Relaxed structures: HfZrTa2S8

A uniaxial stress strained HfZrTa2S8 along [010]. Positive strain is tensile. Indices refer to the conventional cell of the ordered crystal (P2/m). The atoms and the rest of the lattice relaxed, so that the only stress is the imposed one.

HfZrTa2S8 (P2/m), -1% uniaxial strain along [010], relaxed in PBE+D3(BJ) (VASP):
{"group": "P2/m", "cell": {"a": 6.021, "b": 3.412, "c": 11.511, "beta": 90.35}, "sites": [["Hf", "1e", 0.5, 0.5, 0], ["S", "2m", 0.3221, 0, 0.6334], ["S", "2m", 0.3255, 0, 0.1318], ["S", "2n", 0.1574, 0.5, 0.3686], ["S", "2n", 0.1602, 0.5, 0.8693], ["Ta", "1a", 0, 0, 0], ["Ta", "1c", 0, 0, 0.5], ["Zr", "1h", 0.5, 0.5, 0.5]]}

HfZrTa2S8 (P2/m), -2% uniaxial strain along [010], relaxed in PBE+D3(BJ) (VASP):
{"group": "P2/m", "cell": {"a": 6.032, "b": 3.378, "c": 11.525, "beta": 90.56}, "sites": [["Hf", "1e", 0.5, 0.5, 0], ["S", "2m", 0.3219, 0, 0.6337], ["S", "2m", 0.3253, 0, 0.1321], ["S", "2n", 0.1576, 0.5, 0.3682], ["S", "2n", 0.1603, 0.5, 0.8689], ["Ta", "1a", 0, 0, 0], ["Ta", "1c", 0, 0, 0.5], ["Zr", "1h", 0.5, 0.5, 0.5]]}

HfZrTa2S8 (P2/m), -3% uniaxial strain along [010], relaxed in PBE+D3(BJ) (VASP):
{"group": "P2/m", "cell": {"a": 6.043, "b": 3.343, "c": 11.536, "beta": 90.76}, "sites": [["Hf", "1e", 0.5, 0.5, 0], ["S", "2m", 0.3217, 0, 0.6341], ["S", "2m", 0.3251, 0, 0.1325], ["S", "2n", 0.1578, 0.5, 0.3678], ["S", "2n", 0.1605, 0.5, 0.8685], ["Ta", "1a", 0, 0, 0], ["Ta", "1c", 0, 0, 0.5], ["Zr", "1h", 0.5, 0.5, 0.5]]}

HfZrTa2S8 (P2/m), -3% uniaxial strain along [010], other dimensions held, relaxed in PBE+D3(BJ) (VASP):
{"group": "P2/m", "cell": {"a": 6.01, "b": 3.343, "c": 11.498, "beta": 90.14}, "sites": [["Hf", "1e", 0.5, 0.5, 0], ["S", "2m", 0.3197, 0, 0.6348], ["S", "2m", 0.3231, 0, 0.1332], ["S", "2n", 0.16, 0.5, 0.3671], ["S", "2n", 0.1627, 0.5, 0.8678], ["Ta", "1a", 0, 0, 0], ["Ta", "1c", 0, 0, 0.5], ["Zr", "1h", 0.5, 0.5, 0.5]]}
